Relaxed structures: BaLa3

In BaLa3, every La atom was replaced by Y or Lu. Each began in the structure of BaLa3, and the atoms and the lattice relaxed within its symmetry.

BaLa3 (P4/mmm), relaxed in PBEsol (our DFT code):
{"group": "P4/mmm", "cell": {"a": 3.715, "c": 10.917}, "sites": [["Ba", "1a", 0, 0, 0], ["La", "1b", 0, 0, 0.5], ["La", "2h", 0.5, 0.5, 0.2819]]}

BaLa3 (P4/mmm), relaxed in BEEF-vdW (VASP):
{"group": "P4/mmm", "cell": {"a": 3.858, "c": 11.245}, "sites": [["Ba", "1a", 0, 0, 0], ["La", "1b", 0, 0, 0.5], ["La", "2h", 0.5, 0.5, 0.2807]]}

BaY3 (P4/mmm), relaxed in r2SCAN (our DFT code):
{"group": "P4/mmm", "cell": {"a": 3.721, "c": 11.125}, "sites": [["Ba", "1a", 0, 0, 0], ["Y", "1b", 0, 0, 0.5], ["Y", "2h", 0.5, 0.5, 0.2843]]}

BaY3 (P4/mmm), relaxed in PBEsol (our DFT code):
{"group": "P4/mmm", "cell": {"a": 3.627, "c": 10.705}, "sites": [["Ba", "1a", 0, 0, 0], ["Y", "1b", 0, 0, 0.5], ["Y", "2h", 0.5, 0.5, 0.2796]]}

BaY3 (P4/mmm), relaxed in BEEF-vdW (VASP):
{"group": "P4/mmm", "cell": {"a": 3.704, "c": 10.874}, "sites": [["Ba", "1a", 0, 0, 0], ["Y", "1b", 0, 0, 0.5], ["Y", "2h", 0.5, 0.5, 0.282]]}

BaLu3 (P4/mmm), relaxed in PBEsol (our DFT code):
{"group": "P4/mmm", "cell": {"a": 3.489, "c": 10.553}, "sites": [["Ba", "1a", 0, 0, 0], ["Lu", "1b", 0, 0, 0.5], ["Lu", "2h", 0.5, 0.5, 0.2855]]}

BaLu3 (P4/mmm), relaxed in BEEF-vdW (VASP):
{"group": "P4/mmm", "cell": {"a": 3.59, "c": 10.798}, "sites": [["Ba", "1a", 0, 0, 0], ["Lu", "1b", 0, 0, 0.5], ["Lu", "2h", 0.5, 0.5, 0.2875]]}

BaLu3 (P4/mmm), held on the lattice of BaLa3, relaxed in r2SCAN (our DFT code):
{"group": "P4/mmm", "cell": {"a": 3.838, "c": 11.342}, "sites": [["Ba", "1a", 0, 0, 0], ["Lu", "1b", 0, 0, 0.5], ["Lu", "2h", 0.5, 0.5, 0.3083]]}

BaLu3 (P4/mmm), held on the lattice of BaLa3, relaxed in PBEsol (our DFT code):
{"group": "P4/mmm", "cell": {"a": 3.715, "c": 10.917}, "sites": [["Ba", "1a", 0, 0, 0], ["Lu", "1b", 0, 0, 0.5], ["Lu", "2h", 0.5, 0.5, 0.2977]]}

BaLu3 (P4/mmm), held on the lattice of BaLa3, relaxed in BEEF-vdW (VASP):
{"group": "P4/mmm", "cell": {"a": 3.857, "c": 11.246}, "sites": [["Ba", "1a", 0, 0, 0], ["Lu", "1b", 0, 0, 0.5], ["Lu", "2h", 0.5, 0.5, 0.3035]]}
